Relaxed structures: Te2Se

The crystal structure of Te2Se was changed from P63mc to Cmc21 or P-3m1. The composition was held, and the atoms and the lattice relaxed within each structure's symmetry.

Te2Se (P63mc), started as P63mc, relaxed in r2SCAN+D3(BJ) (VASP):
{"group": "P6_3mc", "cell": {"a": 4.072, "c": 12.672}, "sites": [["Se", "2b", "1/3", "2/3", 0.2724], ["Te", "2a", 0, 0, 0.4978], ["Te", "2b", "1/3", "2/3", 0.6455]]}

Te2Se (P63mc), started as P63mc, relaxed in rev-vdW-DF2 (VASP):
{"group": "P6_3mc", "cell": {"a": 4.099, "c": 12.367}, "sites": [["Se", "2b", "1/3", "2/3", 0.2787], ["Te", "2a", 0, 0, 0.4915], ["Te", "2b", "1/3", "2/3", 0.6455]]}

Te2Se (P63mc), started as P63mc, relaxed in LDA (GPAW):
{"group": "P6_3mc", "cell": {"a": 4.018, "c": 11.961}, "sites": [["Se", "2b", "1/3", "2/3", 0.2817], ["Te", "2a", 0, 0, 0.4886], ["Te", "2b", "1/3", "2/3", 0.6455]]}

Te2Se (P-3m1), unstable to distortion according to a learned potential, relaxed in r2SCAN+D3(BJ) (VASP):
{"group": "P-3m1", "cell": {"a": 4.162, "c": 5.639}, "sites": [["Se", "1a", 0, 0, 0], ["Te", "2d", "1/3", "2/3", 0.3346]]}

Te2Se (P-3m1), unstable to distortion according to a learned potential, relaxed in rev-vdW-DF2 (VASP):
{"group": "P-3m1", "cell": {"a": 4.25, "c": 5.527}, "sites": [["Se", "1a", 0, 0, 0], ["Te", "2d", "1/3", "2/3", 0.332]]}

Te2Se (P-3m1), unstable to distortion according to a learned potential, relaxed in LDA (GPAW):
{"group": "P-3m1", "cell": {"a": 4.137, "c": 5.473}, "sites": [["Se", "1a", 0, 0, 0], ["Te", "2d", "1/3", "2/3", 0.3313]]}
